HgN2O6 (Pa-3)

HgN2O6 was derived from ZnN2O6 (Pa-3) by replacing Zn by Hg.

How was it computed?
PBEsol: plane-wave DFT (Quantum ESPRESSO), gave the structure
HSE06@PBE: hybrid DFT (GPAW), at the PBEsol geometry
MACE-MPA-0: machine-learned potential, relaxed for itself
PBE+D3: plane-wave DFT (VASP), at the PBEsol geometry

Computing times, on virtual CPUs of a shared server
Method | k-points | One run
PBEsol (Quantum ESPRESSO) | 4×4×4 | 1.9 min on 16 CPUs
PBE+D3 (VASP) | 4×4×4 | not given
HSE06@PBE (GPAW) | 2×2×2 | not given
MACE-MPA-0 | n/a | under 1 s on 1 CPU
One run is the wall time to compute the 36-atom cell from scratch, at fixed geometry with those k-points, plus any analysis of its bands, orbitals and charges, which differs between methods.

Spin-orbit coupling is left out of the properties listed below, though the crystal holds Hg.

Where are the atoms?
{"space_group": "Pa-3 (No. 205)", "abc_angstrom": [7.799, 7.799, 7.799], "angles": [90, 90, 90], "sites": [["N", "8c", 0.1665, 0.1665, 0.1665], ["O", "24d", 0.041, 0.2636, 0.1951], ["Hg", "4b", 0, 0, 0.5]]}

N has 3 O at 1.26 Å.

What does the calculation predict?
Property | Method and value
Band gap (eV) | PBEsol gives 2.16, HSE06@PBE gives 3.98, PBE+D3 gives 2.27
Formation energy (eV/atom) | PBEsol gives −0.438, MACE-MPA-0 gives −0.504
Volume per atom (Å³) | PBEsol gives 13.18, MACE-MPA-0 gives 14.17
Bulk modulus (GPa) | MACE-MPA-0 gives 27
Harmonic-mean electron mass (m_e) | PBE+D3 gives 1.284
Harmonic-mean hole mass (m_e) | PBE+D3 gives 2.99

In PBEsol the gap is direct; the valence edge is mainly O p; the conduction edge is mainly Hg s and O p.

What is known of its stability?
At 0 K, MACE-MPA-0 finds no imaginary vibration at the zone centre.